Relaxed structures from a DFT study of Gd on Hf's site in HfO2 (Pca21)

They can include metastable forms and reference structures, such as a clean host or a free molecule. Learned potentials proposed many of the starting structures, and made any amorphous part.

A periodic cell (GdHf31O64, charge -1), relaxed in r2SCAN:
96
Lattice="10.4923 0 0 5.2462 -10.0601 0 5.2462 0 -10.1175" pbc="T T T"
Gd 10.614 -8.855 -10.095
Hf 15.908 -8.88 -10.112
Hf 15.913 -3.854 -10.103
Hf 8.034 -1.157 -10.116
Hf 13.269 -1.192 -10.097
O 11.901 -5.229 -8.861
O 14.537 -4.851 -8.85
O 9.271 -4.841 -8.858
O 11.876 -0.206 -8.854
O 19.685 -9.96 -8.775
O 14.529 -9.871 -8.848
O 17.151 -5.225 -8.844
O 6.696 -0.244 -8.782
O 8.61 -7.242 -8.351
O 16.456 -7.894 -8.296
O 13.838 -7.215 -8.315
O 5.943 -2.874 -8.287
O 11.196 -2.869 -8.301
O 8.584 -2.19 -8.301
O 13.825 -2.233 -8.304
O 11.249 -7.863 -8.126
Hf 12.945 -8.893 -7.557
Hf 18.187 -8.908 -7.59
Hf 10.311 -6.199 -7.572
Hf 15.568 -6.211 -7.588
Hf 7.692 -3.856 -7.586
Hf 12.938 -3.878 -7.582
Hf 5.071 -1.185 -7.564
Hf 10.311 -1.182 -7.593
O 9.08 -9.864 -6.289
O 14.334 -9.884 -6.314
O 6.455 -5.224 -6.321
O 11.698 -5.229 -6.313
O 9.072 -4.84 -6.32
O 14.327 -4.846 -6.327
O 6.45 -0.198 -6.287
O 11.705 -0.197 -6.335
O 7.174 -7.888 -5.779
O 9.794 -7.191 -5.76
O 15.042 -7.202 -5.779
O 7.165 -2.856 -5.777
O 12.414 -2.865 -5.767
O 4.538 -2.177 -5.764
O 9.79 -2.179 -5.776
O 12.447 -7.92 -5.699
Hf 15.919 -8.89 -5.06
Hf 5.424 -3.858 -5.059
Hf 10.668 -8.882 -5.045
Hf 8.047 -6.211 -5.049
Hf 13.293 -6.208 -5.048
Hf 10.665 -3.855 -5.05
Hf 8.046 -1.176 -5.045
Hf 13.288 -1.173 -5.047
O 9.293 -9.876 -3.781
O 14.538 -9.865 -3.797
O 6.673 -5.204 -3.804
O 11.907 -5.216 -3.79
O 9.288 -4.838 -3.793
O 14.525 -4.829 -3.806
O 6.667 -0.193 -3.776
O 11.903 -0.175 -3.821
O 5.947 -7.879 -3.253
O 8.587 -7.203 -3.262
O 13.814 -7.194 -3.255
O 5.944 -2.853 -3.251
O 8.576 -2.182 -3.26
O 11.185 -7.891 -3.228
O 11.187 -2.851 -3.247
O 3.319 -2.159 -3.235
Hf 7.699 -8.888 -2.525
Hf 12.937 -8.883 -2.526
Hf 5.067 -6.183 -2.539
Hf 10.321 -6.201 -2.525
Hf 7.694 -3.853 -2.528
Hf 12.934 -3.838 -2.524
Hf 5.078 -1.166 -2.512
Hf 10.319 -1.166 -2.513
O 14.243 -9.957 -1.307
O 9.095 -9.843 -1.256
O 6.452 -5.191 -1.278
O 11.706 -5.213 -1.267
O 9.079 -4.831 -1.27
O 3.828 -4.747 -1.277
O 1.288 -0.268 -1.315
O 6.431 -0.178 -1.254
O 7.248 -7.829 -0.793
O 4.496 -7.049 -0.79
O 12.429 -7.895 -0.708
O 9.833 -7.17 -0.706
O 1.921 -2.871 -0.69
O 7.154 -2.856 -0.727
O 9.793 -2.178 -0.705
O 4.547 -2.147 -0.702
Hf 8.055 -6.199 -0.002
Hf 13.292 -6.176 -0.02
Hf 5.407 -3.853 -0.002

A periodic cell (GdHf31O64, charge +1), relaxed in r2SCAN:
96
Lattice="10.4923 0 0 5.2462 -10.0601 0 5.2462 0 -10.1175" pbc="T T T"
Hf 15.885 -8.88 -10.112
Hf 13.344 -6.054 -10.085
Hf 10.648 -3.862 -10.112
Hf 15.894 -3.796 -10.091
Hf 8.036 -1.164 -10.114
Hf 13.225 -1.194 -10.082
Gd 10.546 -9.052 -9.951
Hf 18.385 -6.128 -10.036
O 14.533 -9.874 -8.857
O 11.879 -5.229 -8.858
O 9.243 -4.85 -8.854
O 11.847 -0.188 -8.858
O 17.121 -5.197 -8.815
O 14.525 -4.847 -8.843
O 6.706 -0.267 -8.767
O 19.623 -10.039 -8.695
O 8.692 -7.32 -8.503
O 16.491 -7.839 -8.355
O 13.831 -7.219 -8.352
O 5.941 -2.877 -8.262
O 11.187 -2.872 -8.323
O 13.813 -2.275 -8.3
O 8.59 -2.185 -8.31
O 11.251 -7.895 -8.081
Hf 18.178 -8.925 -7.586
Hf 10.316 -6.211 -7.564
Hf 15.547 -6.216 -7.558
Hf 7.707 -3.829 -7.554
Hf 10.305 -1.19 -7.586
Hf 12.95 -8.887 -7.537
Hf 12.911 -3.874 -7.546
Hf 5.056 -1.229 -7.506
O 9.068 -9.871 -6.258
O 14.335 -9.893 -6.317
O 6.444 -5.219 -6.325
O 11.683 -5.244 -6.291
O 9.063 -4.861 -6.318
O 14.308 -4.862 -6.315
O 6.446 -0.201 -6.281
O 11.704 -0.202 -6.344
O 7.154 -7.875 -5.846
O 9.765 -7.211 -5.781
O 15.018 -7.209 -5.789
O 12.389 -2.87 -5.766
O 7.156 -2.846 -5.771
O 9.776 -2.192 -5.775
O 12.449 -7.927 -5.667
O 4.511 -2.187 -5.748
Hf 15.905 -8.899 -5.086
Hf 8.041 -6.228 -5.062
Hf 5.42 -3.852 -5.076
Hf 10.658 -8.889 -5.049
Hf 13.276 -6.212 -5.015
Hf 10.653 -3.858 -5.03
Hf 8.037 -1.16 -5.04
Hf 13.269 -1.192 -5.046
O 9.264 -9.875 -3.77
O 14.535 -9.85 -3.797
O 6.668 -5.187 -3.833
O 11.911 -5.22 -3.756
O 9.274 -4.847 -3.786
O 14.521 -4.788 -3.801
O 6.646 -0.191 -3.776
O 11.885 -0.19 -3.835
O 6.014 -7.864 -3.364
O 8.575 -7.213 -3.261
O 5.954 -2.835 -3.273
O 8.594 -2.152 -3.254
O 11.192 -7.87 -3.234
O 13.898 -7.195 -3.201
O 11.202 -2.866 -3.212
O 3.303 -2.168 -3.223
Hf 5.185 -6.131 -2.674
Hf 7.694 -8.947 -2.614
Hf 12.932 -8.88 -2.549
Hf 10.301 -6.198 -2.529
Hf 12.941 -3.863 -2.494
Hf 7.7 -3.814 -2.545
Hf 5.071 -1.176 -2.523
Hf 10.312 -1.161 -2.515
O 14.216 -9.938 -1.291
O 3.845 -5.074 -1.257
O 6.49 -5.07 -1.332
O 9.097 -4.763 -1.254
O 1.295 -0.233 -1.321
O 6.39 -0.15 -1.253
O 9.042 -9.815 -1.24
O 11.649 -5.211 -1.228
O 6.909 -7.612 -0.851
O 5.467 -7.161 -0.864
O 4.509 -2.21 -0.754
O 12.482 -7.852 -0.739
O 9.68 -7.209 -0.739
O 1.947 -2.912 -0.667
O 7.143 -2.822 -0.733
O 9.814 -2.111 -0.673

A periodic cell (GdHf63O128, charge -1), relaxed in r2SCAN:
192
Lattice="0 10.0601 10.1175 0 10.0601 -10.1175 -10.4923 10.0601 0" pbc="T T T"
O -6.451 15.273 -8.853
O -1.308 10.152 -8.771
O -3.84 14.91 -8.84
O -9.04 19.878 -8.778
O -1.881 12.878 -8.351
O -7.144 17.924 -8.299
Hf -0.172 8.872 -7.562
Hf -2.795 11.213 -7.587
Hf -5.413 13.915 -7.585
Hf -8.039 16.262 -7.582
O -1.412 10.257 -6.285
O -4.041 14.903 -6.317
O -6.659 15.275 -6.323
O -9.289 19.924 -6.283
O -0.711 7.884 -5.758
O -3.322 12.236 -5.774
O -5.944 12.913 -5.785
O -8.573 17.264 -5.773
O -3.332 17.266 -5.775
O -5.955 17.945 -5.766
O -0.703 12.935 -5.74
O -8.536 22.262 -5.682
Hf -5.068 11.236 -5.053
Hf -7.688 13.914 -5.055
Hf -10.314 16.262 -5.057
Hf -5.074 16.267 -5.05
Hf -2.449 8.889 -5.041
Hf -2.452 13.914 -5.042
Hf -7.703 18.948 -5.041
Hf -10.317 21.3 -5.04
O -1.219 5.23 -3.809
O -3.826 9.881 -3.791
O -6.444 10.24 -3.797
O -1.202 10.253 -3.774
O -9.063 14.917 -3.806
O -3.829 14.907 -3.791
O -6.448 15.282 -3.791
O -1.203 15.275 -3.788
O -9.077 19.931 -3.771
O -3.83 19.93 -3.791
O -6.455 20.313 -3.785
O -9.074 24.967 -3.781
O -7.136 12.91 -3.275
O -1.909 17.925 -3.268
O -1.922 7.904 -3.229
O -4.531 12.237 -3.248
O -1.922 12.924 -3.23
O -9.794 17.269 -3.247
O -4.543 17.267 -3.243
O -7.17 17.954 -3.237
O -9.796 22.292 -3.216
O -7.167 22.991 -3.219
Hf -0.183 3.878 -2.543
Hf -2.808 6.223 -2.532
Hf -5.418 8.895 -2.517
Hf -0.167 8.893 -2.513
Hf -8.036 11.233 -2.525
Hf -2.79 11.235 -2.517
Hf -5.413 13.915 -2.523
Hf -0.172 13.92 -2.515
Hf -8.047 16.267 -2.522
Hf -2.795 16.262 -2.525
Hf -5.426 18.947 -2.517
Hf -8.046 21.299 -2.517
O -1.426 5.326 -1.274
O -4.03 9.876 -1.264
O -6.627 10.272 -1.26
O -1.413 10.258 -1.256
O -9.291 14.939 -1.28
O -4.033 14.902 -1.265
O -6.659 15.285 -1.267
O -1.417 15.278 -1.263
O -9.289 19.943 -1.256
O -4.081 19.943 -1.258
O -1.501 20.218 -1.308
O -6.679 20.307 -1.259
O -9.287 24.958 -1.257
O -0.767 3.017 -0.8
O -8.492 12.298 -0.797
O -3.345 7.224 -0.717
O -5.959 7.89 -0.723
O -0.696 7.92 -0.692
O -3.316 12.227 -0.709
O -5.904 12.946 -0.703
O -0.702 12.921 -0.709
O -8.583 17.278 -0.72
O -3.339 17.253 -0.725
O -5.957 17.945 -0.709
O -0.699 17.937 -0.704
O -8.574 22.295 -0.705
O -3.332 22.297 -0.72
O -5.951 22.981 -0.714
O -8.558 27.29 -0.677
Hf -2.453 3.89 -0.017
Hf -5.079 6.216 0.012
Hf -7.705 8.901 0.006
Hf -2.45 8.894 0.009
Hf -5.073 11.239 0.008
Gd -10.376 11.267 0.023
Hf -7.686 13.924 0.003
Hf -2.448 13.914 0.007
Hf -10.33 16.27 0
Hf -5.076 16.259 0.006
Hf -7.704 18.949 0.008
Hf -2.471 18.923 0.025
Hf -10.322 21.297 0.009
Hf -5.081 21.298 0.009
Hf -7.695 23.978 0.009
Hf -10.318 26.321 0.02
O -1.224 5.226 1.265
O -3.829 9.874 1.267
O -6.443 10.24 1.269
O -1.206 10.251 1.27
O -9.083 14.903 1.262
O -3.835 14.894 1.264
O -6.452 15.289 1.276
O -1.204 15.252 1.262
O -9.082 19.931 1.264
O -3.87 19.916 1.266
O -6.467 20.312 1.269
O -9.071 24.951 1.271
O -4.537 7.208 1.813
O -1.922 7.89 1.817
O -4.537 12.23 1.824
O -7.148 12.909 1.806
O -1.919 12.909 1.815
O -9.789 17.261 1.821
O -4.544 17.26 1.813
O -7.171 17.949 1.818
O -1.907 17.877 1.811
O -9.786 22.29 1.815
O -4.531 22.293 1.815
O -7.159 22.974 1.812
O -9.792 27.299 1.836
O -9.736 12.261 2.006
Hf -2.799 6.207 2.538
Hf -5.424 8.883 2.538
Hf -0.174 8.885 2.532
Hf -2.797 11.23 2.537
Hf -5.426 13.91 2.535
Hf -0.171 13.91 2.536
Hf -2.802 16.244 2.541
Hf -8.047 16.261 2.537
Hf -5.427 18.944 2.534
Hf -8.044 21.293 2.534
Hf -0.182 3.868 2.558
Hf -8.04 11.23 2.567
O -1.425 5.221 3.803
O -4.04 9.869 3.797
O -6.653 10.236 3.809
O -1.417 10.242 3.794
O -9.282 14.904 3.808
O -4.048 14.896 3.8
O -6.667 15.274 3.799
O -1.415 15.272 3.789
O -9.287 19.935 3.783
O -4.038 19.929 3.796
O -6.663 20.308 3.796
O -9.287 24.959 3.794
O -0.703 7.883 4.338
O -3.332 12.228 4.343
O -5.952 12.914 4.345
O -0.709 12.916 4.337
O -8.577 17.265 4.348
O -5.955 17.943 4.341
O -8.574 22.298 4.335
O -3.328 17.259 4.352
Hf -2.445 8.883 5.068
Hf -5.075 11.23 5.065
Hf -7.694 13.917 5.084
Hf -2.456 13.912 5.061
Hf -10.319 16.268 5.077
Hf -5.078 16.264 5.064
Hf -7.698 18.949 5.066
Hf -10.32 21.294 5.064
O -1.202 10.245 6.317
O -3.836 14.905 6.326
O -6.451 15.282 6.33
O -9.081 19.948 6.293
O -1.929 12.912 6.842
O -4.555 12.235 6.869
O -9.784 17.261 6.883
O -4.551 17.276 6.864
O -7.17 17.953 6.878
O -9.788 22.302 6.867
Hf -0.17 8.888 7.606
Hf -2.809 11.234 7.592
Hf -5.418 13.92 7.598
Hf -8.041 16.272 7.612
O -9.194 19.844 8.803
O -4.04 14.916 8.856
O -6.658 15.278 8.858

A periodic cell (GdHf63O128, charge +1), relaxed in r2SCAN:
192
Lattice="0 10.0601 10.1175 0 10.0601 -10.1175 -10.4923 10.0601 0" pbc="T T T"
O -3.859 14.94 -8.81
O -6.446 15.276 -8.847
O -9.029 19.861 -8.763
O -1.355 10.079 -8.694
O -1.801 12.816 -8.48
O -7.135 17.921 -8.325
Hf -2.797 11.204 -7.57
Hf -5.427 13.921 -7.567
Hf -8.031 16.262 -7.593
Hf -0.178 8.82 -7.507
O -1.425 10.253 -6.253
O -4.045 14.917 -6.311
O -6.663 15.276 -6.319
O -9.292 19.932 -6.279
O -3.336 12.25 -5.798
O -5.947 12.912 -5.787
O -0.725 12.927 -5.774
O -8.574 17.285 -5.795
O -3.329 17.277 -5.758
O -5.958 17.948 -5.774
O -0.726 7.884 -5.743
O -8.539 22.275 -5.679
Hf -5.067 11.24 -5.056
Hf -7.686 13.898 -5.073
Hf -10.3 16.278 -5.087
Hf -2.468 8.884 -5.02
Hf -2.46 13.921 -5.04
Hf -5.079 16.277 -5.042
Hf -7.7 18.97 -5.045
Hf -10.326 21.303 -5.038
O -1.2 5.279 -3.809
O -3.844 9.885 -3.787
O -1.21 10.25 -3.761
O -6.469 10.252 -3.805
O -9.055 14.938 -3.84
O -3.843 14.903 -3.786
O -6.457 15.284 -3.789
O -1.212 15.274 -3.792
O -9.079 19.944 -3.777
O -3.824 19.936 -3.793
O -6.446 20.342 -3.79
O -9.075 24.973 -3.786
O -4.544 12.241 -3.253
O -7.152 12.907 -3.274
O -9.766 17.291 -3.28
O -1.907 17.933 -3.257
O -1.927 7.894 -3.221
O -1.931 12.918 -3.241
O -4.545 17.273 -3.236
O -7.149 17.999 -3.243
O -9.799 22.305 -3.225
O -7.154 23.001 -3.215
Hf -0.051 3.935 -2.678
Hf -8.046 11.176 -2.627
Hf -2.777 6.199 -2.497
Hf -5.42 8.889 -2.531
Hf -0.169 8.892 -2.522
Hf -2.8 11.24 -2.508
Hf -5.432 13.919 -2.531
Hf -0.179 13.922 -2.515
Hf -8.02 16.324 -2.537
Hf -2.799 16.257 -2.539
Hf -5.409 18.977 -2.521
Hf -8.049 21.31 -2.526
O -1.394 4.99 -1.262
O -4.054 9.871 -1.259
O -6.678 10.312 -1.262
O -4.044 14.887 -1.257
O -9.235 15.072 -1.338
O -6.617 15.348 -1.261
O -1.423 15.288 -1.262
O -9.298 19.95 -1.261
O -4.061 19.978 -1.259
O -1.505 20.218 -1.286
O -6.668 20.335 -1.267
O -9.294 24.964 -1.261
O -1.429 10.24 -1.247
O -8.827 12.527 -0.851
O -10.261 12.975 -0.863
O -3.312 7.18 -0.692
O -0.73 7.841 -0.745
O -5.953 7.921 -0.732
O -3.371 12.247 -0.719
O -6.072 12.909 -0.731
O -0.726 12.912 -0.724
O -3.331 17.249 -0.735
O -8.567 17.324 -0.711
O -5.933 17.983 -0.701
O -0.69 17.961 -0.682
O -8.57 22.304 -0.711
O -3.187 22.331 -0.738
O -5.911 22.992 -0.711
O -8.569 27.312 -0.692
Hf -5.112 6.253 0.018
Hf -7.704 8.901 0.004
Hf -2.462 8.893 0.012
Hf -5.093 11.241 0.009
Hf -2.454 13.92 0.007
Hf -7.634 14.079 0.04
Hf -10.31 16.274 0.009
Hf -5.054 16.294 0
Hf -2.491 18.901 0.036
Hf -7.688 18.981 0.004
Hf -10.322 21.303 0.004
Hf -5.063 21.303 0.008
Hf -7.692 23.981 0.005
Hf -10.324 26.317 0.02
Hf -2.581 3.944 0.088
Gd -10.437 11.083 0.168
O -1.243 5.23 1.266
O -3.836 9.886 1.258
O -6.452 10.249 1.268
O -1.206 10.246 1.261
O -9.089 14.921 1.261
O -3.846 14.895 1.272
O -1.204 15.242 1.26
O -6.456 15.321 1.275
O -9.078 19.939 1.255
O -3.871 19.93 1.272
O -6.441 20.338 1.26
O -9.065 24.953 1.258
O -4.532 7.226 1.816
O -1.918 7.906 1.818
O -4.548 12.239 1.817
O -7.155 12.93 1.775
O -1.92 12.904 1.808
O -9.79 17.268 1.809
O -4.538 17.268 1.81
O -1.91 17.842 1.812
O -7.173 17.974 1.834
O -9.784 22.292 1.806
O -4.476 22.343 1.777
O -7.143 22.977 1.806
O -9.795 27.286 1.845
O -9.727 12.247 2.027
Hf -5.427 8.896 2.54
Hf -0.168 8.896 2.531
Hf -2.799 11.234 2.534
Hf -0.167 13.91 2.529
Hf -5.422 18.948 2.529
Hf -8.035 21.294 2.517
Hf -0.17 3.865 2.557
Hf -2.794 6.251 2.573
Hf -8.032 11.253 2.588
Hf -5.423 13.914 2.552
Hf -2.805 16.229 2.553
Hf -8.048 16.29 2.56
O -1.425 5.215 3.8
O -4.034 9.877 3.796
O -6.648 10.245 3.809
O -1.409 10.251 3.788
O -9.286 14.909 3.803
O -4.044 14.887 3.823
O -6.661 15.283 3.8
O -1.412 15.267 3.794
O -9.271 19.927 3.77
O -4.038 19.937 3.795
O -6.652 20.309 3.787
O -9.278 24.961 3.78
O -0.705 7.883 4.333
O -3.315 12.237 4.35
O -5.952 12.914 4.336
O -0.698 12.926 4.341
O -8.58 17.261 4.349
O -5.944 17.943 4.347
O -8.563 22.292 4.298
O -3.33 17.261 4.352
Hf -7.687 18.937 5.037
Hf -10.315 21.289 5.028
Hf -2.437 8.896 5.072
Hf -5.064 11.238 5.066
Hf -7.691 13.926 5.088
Hf -2.438 13.911 5.079
Hf -10.328 16.267 5.081
Hf -5.061 16.267 5.08
O -1.187 10.251 6.322
O -6.441 15.288 6.332
O -9.079 19.923 6.273
O -3.804 14.908 6.356
O -9.72 22.317 6.759
O -4.511 12.258 6.867
O -1.825 12.919 6.888
O -9.79 17.265 6.885
O -4.519 17.267 6.893
O -7.162 17.953 6.868
Hf -0.177 8.883 7.613
Hf -2.774 11.243 7.571
Hf -5.413 13.928 7.598
Hf -8.047 16.272 7.608
O -9.194 19.905 8.795
O -4.072 14.937 8.888
O -6.668 15.29 8.863

A periodic cell (GdHf31O64, charge +1), relaxed in r2SCAN:
96
Lattice="10.4923 0 0 5.2462 -10.0601 0 5.2462 0 -10.1175" pbc="T T T"
Hf 13.208 -1.234 -10.089
Hf 13.391 -6.032 -9.974
O 12.235 -7.791 -9.667
O 14.51 -9.84 -8.87
O 9.262 -4.801 -8.861
O 11.847 -0.184 -8.881
O 19.63 -9.977 -8.781
O 11.886 -5.169 -8.813
O 17.169 -5.208 -8.839
O 14.553 -4.806 -8.84
O 6.635 -0.253 -8.821
O 11.383 -7.752 -8.428
O 8.682 -7.255 -8.376
O 16.487 -7.867 -8.322
O 5.95 -2.876 -8.297
O 11.203 -2.837 -8.338
O 13.813 -2.22 -8.292
O 8.571 -2.147 -8.306
O 13.906 -7.104 -8.1
Hf 13.026 -8.915 -7.62
Hf 18.184 -8.906 -7.596
Hf 10.274 -6.066 -7.571
Hf 7.686 -3.815 -7.583
Hf 5.085 -1.184 -7.587
Hf 10.32 -1.178 -7.611
Hf 15.632 -6.195 -7.536
Hf 12.94 -3.842 -7.533
O 11.717 -0.19 -6.369
O 9.108 -9.863 -6.321
O 14.356 -9.851 -6.333
O 6.499 -5.21 -6.295
O 11.688 -5.204 -6.302
O 9.087 -4.831 -6.329
O 14.35 -4.826 -6.312
O 6.483 -0.167 -6.346
O 9.796 -7.213 -5.86
O 7.184 -7.911 -5.755
O 12.411 -7.889 -5.814
O 12.401 -2.869 -5.762
O 7.161 -2.845 -5.776
O 4.558 -2.181 -5.78
O 9.798 -2.172 -5.797
O 15.106 -7.17 -5.69
Hf 10.687 -8.883 -5.094
Hf 15.911 -8.904 -5.057
Hf 13.297 -6.216 -5.074
Hf 8.056 -1.176 -5.067
Hf 13.316 -1.2 -5.112
Hf 8.049 -6.225 -5.05
Hf 5.424 -3.866 -5.048
Hf 10.657 -3.849 -5.024
O 11.906 -0.239 -3.891
O 9.295 -9.906 -3.832
O 14.548 -9.893 -3.811
O 6.669 -5.235 -3.797
O 11.911 -5.235 -3.791
O 9.292 -4.898 -3.797
O 14.519 -4.837 -3.802
O 6.662 -0.205 -3.812
O 11.167 -7.896 -3.271
O 8.574 -7.246 -3.256
O 13.822 -7.232 -3.294
O 3.321 -2.168 -3.262
O 8.592 -2.231 -3.296
O 5.951 -2.886 -3.225
O 11.186 -2.882 -3.231
O 5.998 -7.944 -3.132
Hf 7.762 -9.04 -2.712
Hf 12.901 -8.892 -2.56
Hf 5.063 -6.21 -2.557
Hf 10.314 -6.215 -2.517
Hf 7.705 -3.897 -2.542
Hf 12.953 -3.86 -2.547
Hf 5.078 -1.207 -2.526
Hf 10.297 -1.209 -2.532
O 14.143 -10.032 -1.361
O 1.297 -0.162 -1.381
O 9.042 -9.822 -1.283
O 11.714 -5.236 -1.26
O 3.856 -4.76 -1.278
O 9.141 -4.784 -1.265
O 6.379 -0.181 -1.273
O 6.523 -5.308 -1.243
O 12.357 -7.866 -0.752
O 4.462 -7.08 -0.828
O 9.607 -7.237 -0.707
O 7.156 -2.906 -0.748
O 1.92 -2.845 -0.728
O 4.541 -2.14 -0.706
O 9.81 -2.131 -0.678
Gd 5.175 -8.98 -0.083
Hf 10.656 -8.885 -0.012
Hf 13.289 -6.177 -0.027
Hf 5.412 -3.854 -0.027
Hf 10.706 -3.826 -0.006
Hf 2.763 -1.144 -0.01

A periodic cell (GdHf31O64, charge +1), relaxed in HSE06:
96
Lattice="10.4923 0 0 5.2462 -10.0601 0 5.2462 0 -10.1175" pbc="T T T"
Hf 15.884 -8.879 -10.114
Hf 13.34 -6.056 -10.088
Hf 10.645 -3.865 -10.115
Hf 15.891 -3.797 -10.092
Hf 8.034 -1.163 -10.115
Hf 13.22 -1.195 -10.086
Gd 10.536 -9.044 -9.951
Hf 18.383 -6.131 -10.04
O 14.523 -9.869 -8.856
O 11.872 -5.23 -8.857
O 9.235 -4.852 -8.852
O 11.838 -0.189 -8.857
O 17.114 -5.202 -8.815
O 14.518 -4.845 -8.84
O 6.694 -0.271 -8.763
O 19.617 -10.04 -8.698
O 8.705 -7.325 -8.514
O 16.494 -7.842 -8.356
O 13.833 -7.215 -8.356
O 5.94 -2.887 -8.258
O 11.186 -2.878 -8.32
O 13.815 -2.269 -8.302
O 8.59 -2.18 -8.31
O 11.254 -7.901 -8.078
Hf 18.18 -8.922 -7.589
Hf 10.32 -6.212 -7.568
Hf 15.549 -6.214 -7.559
Hf 7.709 -3.831 -7.556
Hf 10.308 -1.189 -7.589
Hf 12.956 -8.889 -7.537
Hf 12.915 -3.874 -7.55
Hf 5.06 -1.23 -7.509
O 9.078 -9.869 -6.262
O 14.346 -9.893 -6.317
O 6.455 -5.22 -6.325
O 11.693 -5.247 -6.29
O 9.075 -4.859 -6.318
O 14.317 -4.859 -6.314
O 6.455 -0.203 -6.281
O 11.714 -0.203 -6.342
O 7.152 -7.878 -5.847
O 9.764 -7.205 -5.783
O 15.017 -7.203 -5.787
O 7.158 -2.851 -5.77
O 12.39 -2.876 -5.764
O 9.778 -2.187 -5.774
O 12.454 -7.936 -5.663
O 4.512 -2.18 -5.745
Hf 10.656 -8.89 -5.052
Hf 15.901 -8.898 -5.087
Hf 8.036 -6.226 -5.064
Hf 5.417 -3.852 -5.079
Hf 13.273 -6.211 -5.015
Hf 10.652 -3.858 -5.03
Hf 8.036 -1.159 -5.042
Hf 13.266 -1.19 -5.048
O 9.254 -9.872 -3.772
O 14.525 -9.847 -3.797
O 6.66 -5.186 -3.833
O 11.902 -5.221 -3.756
O 9.264 -4.845 -3.787
O 14.513 -4.788 -3.799
O 6.634 -0.194 -3.776
O 11.874 -0.191 -3.832
O 6.011 -7.866 -3.363
O 8.572 -7.206 -3.26
O 5.951 -2.841 -3.272
O 8.592 -2.145 -3.252
O 11.188 -7.877 -3.232
O 13.895 -7.187 -3.195
O 11.198 -2.872 -3.207
O 3.299 -2.161 -3.221
Hf 5.182 -6.133 -2.671
Hf 7.693 -8.944 -2.611
Hf 12.934 -8.881 -2.551
Hf 10.302 -6.198 -2.529
Hf 12.944 -3.865 -2.494
Hf 7.702 -3.814 -2.546
Hf 5.069 -1.175 -2.523
Hf 10.313 -1.158 -2.515
O 14.22 -9.941 -1.293
O 3.853 -5.068 -1.252
O 6.498 -5.075 -1.331
O 9.104 -4.764 -1.255
O 1.301 -0.228 -1.317
O 6.399 -0.151 -1.254
O 9.05 -9.814 -1.242
O 11.657 -5.21 -1.23
O 6.887 -7.604 -0.853
O 5.5 -7.164 -0.859
O 4.51 -2.204 -0.751
O 12.484 -7.859 -0.736
O 9.684 -7.205 -0.74
O 1.948 -2.918 -0.661
O 7.143 -2.83 -0.732
O 9.815 -2.105 -0.671

A periodic cell (GdHf31O64, charge -1), relaxed in HSE06:
96
Lattice="10.4923 0 0 5.2462 -10.0601 0 5.2462 0 -10.1175" pbc="T T T"
Gd 10.607 -8.854 -10.099
Hf 15.904 -8.88 -10.113
Hf 15.911 -3.853 -10.103
Hf 8.031 -1.158 -10.116
Hf 13.266 -1.191 -10.097
O 11.894 -5.23 -8.86
O 9.264 -4.84 -8.857
O 11.866 -0.207 -8.854
O 19.672 -9.965 -8.77
O 14.521 -9.87 -8.848
O 17.144 -5.225 -8.844
O 14.529 -4.85 -8.85
O 6.691 -0.248 -8.779
O 8.612 -7.239 -8.352
O 16.457 -7.898 -8.295
O 13.839 -7.212 -8.313
O 5.944 -2.879 -8.286
O 11.196 -2.874 -8.301
O 8.587 -2.187 -8.3
O 13.824 -2.23 -8.303
O 11.25 -7.867 -8.119
Hf 12.947 -8.894 -7.558
Hf 18.191 -8.909 -7.591
Hf 10.314 -6.198 -7.571
Hf 15.572 -6.21 -7.59
Hf 7.696 -3.857 -7.586
Hf 12.94 -3.878 -7.583
Hf 5.075 -1.184 -7.567
Hf 10.315 -1.182 -7.593
O 9.086 -9.865 -6.288
O 14.343 -9.884 -6.314
O 6.462 -5.224 -6.322
O 11.708 -5.229 -6.312
O 9.079 -4.84 -6.32
O 14.334 -4.847 -6.327
O 6.458 -0.2 -6.286
O 11.713 -0.198 -6.333
O 7.172 -7.892 -5.78
O 9.792 -7.186 -5.757
O 15.04 -7.197 -5.78
O 7.165 -2.86 -5.776
O 12.415 -2.87 -5.766
O 4.538 -2.173 -5.764
O 9.79 -2.174 -5.775
O 12.448 -7.926 -5.696
Hf 15.915 -8.889 -5.059
Hf 5.421 -3.857 -5.059
Hf 10.662 -3.855 -5.051
Hf 10.664 -8.883 -5.047
Hf 8.043 -6.209 -5.05
Hf 13.29 -6.208 -5.047
Hf 8.043 -1.175 -5.045
Hf 13.285 -1.173 -5.047
O 9.285 -9.875 -3.782
O 14.53 -9.865 -3.797
O 6.666 -5.203 -3.805
O 11.9 -5.217 -3.79
O 9.28 -4.837 -3.793
O 14.517 -4.827 -3.807
O 6.658 -0.194 -3.776
O 11.896 -0.175 -3.822
O 5.949 -7.881 -3.254
O 8.59 -7.197 -3.262
O 13.814 -7.19 -3.253
O 5.945 -2.855 -3.25
O 8.576 -2.179 -3.26
O 11.186 -7.895 -3.228
O 11.188 -2.856 -3.247
O 3.319 -2.155 -3.234
Hf 7.704 -8.887 -2.526
Hf 12.939 -8.885 -2.526
Hf 5.071 -6.18 -2.541
Hf 10.325 -6.2 -2.526
Hf 7.696 -3.854 -2.529
Hf 12.936 -3.837 -2.525
Hf 5.078 -1.166 -2.512
Hf 10.322 -1.167 -2.514
O 14.248 -9.96 -1.311
O 9.102 -9.843 -1.256
O 6.461 -5.191 -1.278
O 11.714 -5.214 -1.267
O 9.088 -4.83 -1.269
O 3.835 -4.745 -1.278
O 1.3 -0.272 -1.321
O 6.437 -0.179 -1.255
O 7.253 -7.83 -0.794
O 4.492 -7.035 -0.793
O 12.429 -7.899 -0.707
O 9.836 -7.163 -0.704
O 1.921 -2.876 -0.689
O 7.153 -2.861 -0.727
O 9.791 -2.175 -0.705
O 4.548 -2.143 -0.7
Hf 8.054 -6.197 -0.003
Hf 13.288 -6.176 -0.021
Hf 5.403 -3.855 -0.004
